Relaxed structures: Nb3MoN4

In Nb3MoN4, one N atom in 16 (next to 6 Nb) was replaced by B or C. All runs used one cell of 32 atoms, in which the atoms and the lattice relaxed.

Nb3MoN4 (P-6m2), relaxed in r2SCAN:
{"group": "P-6m2", "cell": {"a": 2.953, "c": 11.125}, "sites": [["Mo", "1d", "1/3", "2/3", 0.5], ["N", "2i", "2/3", "1/3", 0.1265], ["N", "2i", "2/3", "1/3", 0.3797], ["Nb", "1c", "1/3", "2/3", 0], ["Nb", "2g", 0, 0, 0.2516]]}

Nb3MoN4 (P-6m2), relaxed in r2SCAN+SOC:
{"group": "P-6m2", "cell": {"a": 2.953, "c": 11.126}, "sites": [["Mo", "1d", "1/3", "2/3", 0.5], ["N", "2i", "2/3", "1/3", 0.1265], ["N", "2i", "2/3", "1/3", 0.3796], ["Nb", "1c", "1/3", "2/3", 0], ["Nb", "2g", 0, 0, 0.2515]]}

Nb3MoN4 (P-6m2), relaxed in HISS:
{"group": "P-6m2", "cell": {"a": 2.924, "c": 11.026}, "sites": [["Mo", "1d", "1/3", "2/3", 0.5], ["N", "2i", "2/3", "1/3", 0.1265], ["N", "2i", "2/3", "1/3", 0.3802], ["Nb", "1c", "1/3", "2/3", 0], ["Nb", "2g", 0, 0, 0.2516]]}

Nb3MoN4 (P-6m2), relaxed in HSE06:
{"group": "P-6m2", "cell": {"a": 2.934, "c": 11.036}, "sites": [["Mo", "1d", "1/3", "2/3", 0.5], ["N", "2i", "2/3", "1/3", 0.1264], ["N", "2i", "2/3", "1/3", 0.3799], ["Nb", "1c", "1/3", "2/3", 0], ["Nb", "2g", 0, 0, 0.2516]]}

B substituting for N (next to 6 Nb) in Nb3MoN4 (P-6m2), 1 in 16, relaxed in r2SCAN:
{"group": "P3m1", "cell": {"a": 5.93, "c": 11.105}, "sites": [["B", "1a", 0, 0, 0.874], ["Mo", "1b", "1/3", "2/3", 0.5003], ["Mo", "3d", 0.3327, 0.1663, 0.5002], ["N", "1a", 0, 0, 0.128], ["N", "1a", 0, 0, 0.3792], ["N", "1a", 0, 0, 0.6191], ["N", "3d", 0.0028, 0.5014, 0.128], ["N", "3d", 0.5001, 0.0002, 0.3788], ["N", "3d", 0.5001, 0.0003, 0.8742], ["N", "3d", 0.5015, 0.0031, 0.6183], ["Nb", "1b", "1/3", "2/3", 0.0002], ["Nb", "1c", "2/3", "1/3", 0.2502], ["Nb", "1c", "2/3", "1/3", 0.7492], ["Nb", "3d", 0.1668, 0.3335, 0.2511], ["Nb", "3d", 0.167, 0.3341, 0.7505], ["Nb", "3d", 0.3344, 0.1672, 0.9989]]}

B substituting for N (next to 6 Nb) in Nb3MoN4 (P-6m2), 1 in 16, relaxed in PBEsol:
{"group": "P3m1", "cell": {"a": 5.912, "c": 10.947}, "sites": [["B", "1a", 0, 0, 0.8739], ["Mo", "1b", "1/3", "2/3", 0.5006], ["Mo", "3d", 0.3327, 0.1663, 0.5001], ["N", "1a", 0, 0, 0.1279], ["N", "1a", 0, 0, 0.3788], ["N", "1a", 0, 0, 0.6199], ["N", "3d", 0.003, 0.5015, 0.1279], ["N", "3d", 0.5001, 0.0001, 0.874], ["N", "3d", 0.5001, 0.0002, 0.3785], ["N", "3d", 0.5018, 0.0036, 0.619], ["Nb", "1b", "1/3", "2/3", 0.9998], ["Nb", "1c", "2/3", "1/3", 0.2505], ["Nb", "1c", "2/3", "1/3", 0.7493], ["Nb", "3d", 0.1667, 0.3334, 0.2513], ["Nb", "3d", 0.1675, 0.3349, 0.7496], ["Nb", "3d", 0.3351, 0.1676, 0.9994]]}

B substituting for N (next to 6 Nb) in Nb3MoN4 (P-6m2), 1 in 16, relaxed in r2SCAN+SOC:
{"group": "P3m1", "cell": {"a": 5.931, "c": 11.104}, "sites": [["B", "1a", 0, 0, 0.874], ["Mo", "1b", "1/3", "2/3", 0.5003], ["Mo", "3d", 0.3327, 0.1663, 0.5002], ["N", "1a", 0, 0, 0.1281], ["N", "1a", 0, 0, 0.3791], ["N", "1a", 0, 0, 0.6191], ["N", "3d", 0.0028, 0.5014, 0.128], ["N", "3d", 0.5001, 0.0002, 0.8742], ["N", "3d", 0.5001, 0.0002, 0.3787], ["N", "3d", 0.5015, 0.0031, 0.6183], ["Nb", "1b", "1/3", "2/3", 0.0002], ["Nb", "1c", "2/3", "1/3", 0.2502], ["Nb", "1c", "2/3", "1/3", 0.7493], ["Nb", "3d", 0.1668, 0.3335, 0.2511], ["Nb", "3d", 0.167, 0.334, 0.7505], ["Nb", "3d", 0.3344, 0.1672, 0.999]]}

B substituting for N (next to 6 Nb) in Nb3MoN4 (P-6m2), 1 in 16, relaxed in HISS:
{"group": "P3m1", "cell": {"a": 5.863, "c": 11.041}, "sites": [["B", "1a", 0, 0, 0.8737], ["Mo", "1b", "1/3", "2/3", 0.5002], ["Mo", "3d", 0.3323, 0.1661, 0.5001], ["N", "1a", 0, 0, 0.1286], ["N", "1a", 0, 0, 0.3798], ["N", "1a", 0, 0, 0.6177], ["N", "3d", 0.0026, 0.5013, 0.1286], ["N", "3d", 0.5001, 0.0002, 0.874], ["N", "3d", 0.5002, 0.0005, 0.3796], ["N", "3d", 0.5014, 0.0029, 0.617], ["Nb", "1b", "1/3", "2/3", 0.0005], ["Nb", "1c", "2/3", "1/3", 0.2503], ["Nb", "1c", "2/3", "1/3", 0.7492], ["Nb", "3d", 0.1668, 0.3335, 0.2511], ["Nb", "3d", 0.167, 0.334, 0.7505], ["Nb", "3d", 0.3344, 0.1672, 0.9991]]}

B substituting for N (next to 6 Nb) in Nb3MoN4 (P-6m2), 1 in 16, relaxed in HSE06:
{"group": "P3m1", "cell": {"a": 5.886, "c": 11.042}, "sites": [["B", "1a", 0, 0, 0.8739], ["Mo", "1b", "1/3", "2/3", 0.5002], ["Mo", "3d", 0.3325, 0.1663, 0.5001], ["N", "1a", 0, 0, 0.1284], ["N", "1a", 0, 0, 0.3795], ["N", "1a", 0, 0, 0.6185], ["N", "3d", 0.0027, 0.5014, 0.1285], ["N", "3d", 0.5001, 0.0002, 0.8741], ["N", "3d", 0.5002, 0.0004, 0.3792], ["N", "3d", 0.5015, 0.003, 0.6175], ["Nb", "1b", "1/3", "2/3", 0.0003], ["Nb", "1c", "2/3", "1/3", 0.2502], ["Nb", "1c", "2/3", "1/3", 0.7492], ["Nb", "3d", 0.1667, 0.3335, 0.2511], ["Nb", "3d", 0.1671, 0.3342, 0.7503], ["Nb", "3d", 0.3347, 0.1673, 0.9992]]}

C substituting for N (next to 6 Nb) in Nb3MoN4 (P-6m2), 1 in 16, relaxed in r2SCAN:
{"group": "P3m1", "cell": {"a": 5.915, "c": 11.112}, "sites": [["C", "1a", 0, 0, 0.8737], ["Mo", "1b", "1/3", "2/3", 0.5], ["Mo", "3d", 0.333, 0.1665, 0.5003], ["N", "1a", 0, 0, 0.127], ["N", "1a", 0, 0, 0.3795], ["N", "1a", 0, 0, 0.62], ["N", "3d", 0.001, 0.5005, 0.1272], ["N", "3d", 0.5001, 0.0003, 0.3792], ["N", "3d", 0.5002, 0.0003, 0.8739], ["N", "3d", 0.5005, 0.0009, 0.6193], ["Nb", "1b", "1/3", "2/3", 0.0004], ["Nb", "1c", "2/3", "1/3", 0.2508], ["Nb", "1c", "2/3", "1/3", 0.7486], ["Nb", "3d", 0.1661, 0.3322, 0.75], ["Nb", "3d", 0.1668, 0.3335, 0.2512], ["Nb", "3d", 0.3325, 0.1663, 0.999]]}

C substituting for N (next to 6 Nb) in Nb3MoN4 (P-6m2), 1 in 16, relaxed in PBEsol:
{"group": "P3m1", "cell": {"a": 5.897, "c": 10.952}, "sites": [["C", "1a", 0, 0, 0.8737], ["Mo", "1b", "1/3", "2/3", 0.5001], ["Mo", "3d", 0.3329, 0.1665, 0.5002], ["N", "1a", 0, 0, 0.127], ["N", "1a", 0, 0, 0.3792], ["N", "1a", 0, 0, 0.6205], ["N", "3d", 0.0011, 0.5006, 0.1271], ["N", "3d", 0.5001, 0.0002, 0.8737], ["N", "3d", 0.5001, 0.0003, 0.3789], ["N", "3d", 0.5006, 0.0013, 0.6199], ["Nb", "1b", "1/3", "2/3", 0.0002], ["Nb", "1c", "2/3", "1/3", 0.251], ["Nb", "1c", "2/3", "1/3", 0.7486], ["Nb", "3d", 0.1663, 0.3326, 0.7495], ["Nb", "3d", 0.1667, 0.3334, 0.2514], ["Nb", "3d", 0.3328, 0.1664, 0.9991]]}

C substituting for N (next to 6 Nb) in Nb3MoN4 (P-6m2), 1 in 16, relaxed in r2SCAN+SOC:
{"group": "P3m1", "cell": {"a": 5.915, "c": 11.111}, "sites": [["C", "1a", 0, 0, 0.8737], ["Mo", "1b", "1/3", "2/3", 0.4999], ["Mo", "3d", 0.3329, 0.1665, 0.5003], ["N", "1a", 0, 0, 0.127], ["N", "1a", 0, 0, 0.3795], ["N", "1a", 0, 0, 0.6201], ["N", "3d", 0.001, 0.5005, 0.1272], ["N", "3d", 0.5002, 0.0003, 0.3792], ["N", "3d", 0.5002, 0.0003, 0.8739], ["N", "3d", 0.5005, 0.001, 0.6193], ["Nb", "1b", "1/3", "2/3", 0.0004], ["Nb", "1c", "2/3", "1/3", 0.2508], ["Nb", "1c", "2/3", "1/3", 0.7486], ["Nb", "3d", 0.1661, 0.3322, 0.75], ["Nb", "3d", 0.1667, 0.3335, 0.2512], ["Nb", "3d", 0.3325, 0.1663, 0.999]]}

C substituting for N (next to 6 Nb) in Nb3MoN4 (P-6m2), 1 in 16, relaxed in HISS:
{"group": "P3m1", "cell": {"a": 5.852, "c": 11.038}, "sites": [["C", "1a", 0, 0, 0.8735], ["Mo", "1b", "1/3", "2/3", 0.4999], ["Mo", "3d", 0.3326, 0.1663, 0.5002], ["N", "1a", 0, 0, 0.1275], ["N", "1a", 0, 0, 0.3802], ["N", "1a", 0, 0, 0.619], ["N", "3d", 0.0009, 0.5004, 0.1277], ["N", "3d", 0.5001, 0.0002, 0.8736], ["N", "3d", 0.5002, 0.0005, 0.3801], ["N", "3d", 0.5004, 0.0008, 0.6182], ["Nb", "1b", "1/3", "2/3", 0.0005], ["Nb", "1c", "2/3", "1/3", 0.251], ["Nb", "1c", "2/3", "1/3", 0.7485], ["Nb", "3d", 0.1661, 0.3322, 0.7499], ["Nb", "3d", 0.1667, 0.3334, 0.2512], ["Nb", "3d", 0.3326, 0.1663, 0.999]]}

C substituting for N (next to 6 Nb) in Nb3MoN4 (P-6m2), 1 in 16, relaxed in HSE06:
{"group": "P3m1", "cell": {"a": 5.872, "c": 11.043}, "sites": [["C", "1a", 0, 0, 0.8736], ["Mo", "1b", "1/3", "2/3", 0.4997], ["Mo", "3d", 0.333, 0.1665, 0.5002], ["N", "1a", 0, 0, 0.1273], ["N", "1a", 0, 0, 0.3799], ["N", "1a", 0, 0, 0.6196], ["N", "3d", 0.0009, 0.5005, 0.1276], ["N", "3d", 0.5002, 0.0003, 0.3795], ["N", "3d", 0.5002, 0.0004, 0.8738], ["N", "3d", 0.5004, 0.0007, 0.6187], ["Nb", "1b", "1/3", "2/3", 0.0005], ["Nb", "1c", "2/3", "1/3", 0.2509], ["Nb", "1c", "2/3", "1/3", 0.7487], ["Nb", "3d", 0.1661, 0.3322, 0.75], ["Nb", "3d", 0.1668, 0.3335, 0.2511], ["Nb", "3d", 0.3327, 0.1663, 0.9991]]}
